C18H12N2Se2 (P-1)

This crystal was modelled from C18H12N2O2 (P-1) by replacing O by Se.

Our DFT code relaxed the cell in rVV10, with our DFT code's soft PAW datasets, plane waves to 420 eV, Gaussian smearing of 0.1 eV. A copy was also relaxed with r2SCAN+D3(BJ) (our DFT code).

Computing times, on virtual CPUs of a shared AMD EPYC server
Method | k-points | One run
rVV10 (our DFT code) | 8×5×2 | 96 s on 1 CPU
HLE17 (VASP) | 8×5×2 | not given
r2SCAN+D3(BJ) (our DFT code) | 8×5×2 | 1.8 min on 1 CPU
HSE06+D3(BJ) (our DFT code) | 8×5×2 | 1.9 min on 6 CPUs
HISS (our DFT code) | 8×5×2 | 95 s on 8 CPUs
One run is the wall time to compute the 34-atom cell from scratch, at fixed geometry with those k-points, plus any analysis of its bands, orbitals and charges, which differs between methods.

An atom moved by 1.6 Å as the cell relaxed, so its bonds may not be those that it was built with. The cell's proportions changed by 64% as it relaxed. The formation energy's elemental references include diamond-cubic C. A review of the runs doubts the band gap from HISS (our DFT code), as the result may owe much to the strain of another method's geometry.

The crystal is triclinic, P-1 (No. 2), with a = 3.660 Å, b = 7.931 Å, c = 12.809 Å, α = 96.3°, β = 97.7°, γ = 99.4°. Its sites are H 2i (0.124, 0.563, 0.7546), 2i (0.169, 0.497, 0.4329), 2i (0.357, 0.259, 0.5291), 2i (0.734, 0.039, 0.5688), 2i (0.012, 0.099, 0.7578), 2i (0.917, 0.381, 0.0762); C 2i (0.406, 0.799, 0.0509), 2i (0.750, 0.129, 0.1177), 2i (0.449, 0.022, 0.9475), 2i (0.914, 0.164, 0.2291), 2i (0.030, 0.667, 0.7153), 2i (0.130, 0.366, 0.3913), 2i (0.236, 0.233, 0.4451), 2i (0.183, 0.066, 0.3905), 2i (0.024, 0.031, 0.2838); N 2i (0.766, 0.257, 0.0532); Se 2i (0.402, 0.649, 0.1522).

At 0 K, r2SCAN+D3(BJ) finds no imaginary vibration at the zone centre.

Band gap (eV): rVV10 gives 0.00, r2SCAN+D3(BJ) gives 0.25
Formation energy (eV/atom): rVV10 gives −0.017, r2SCAN+D3(BJ) gives 0.011
Volume per atom (Å³): rVV10 gives 10.59, r2SCAN+D3(BJ) gives 10.71
Bulk modulus (GPa): r2SCAN+D3(BJ) gives 13

It has no band gap in rVV10, and the states at the Fermi level are mainly C p and Se p. It has none in HISS either.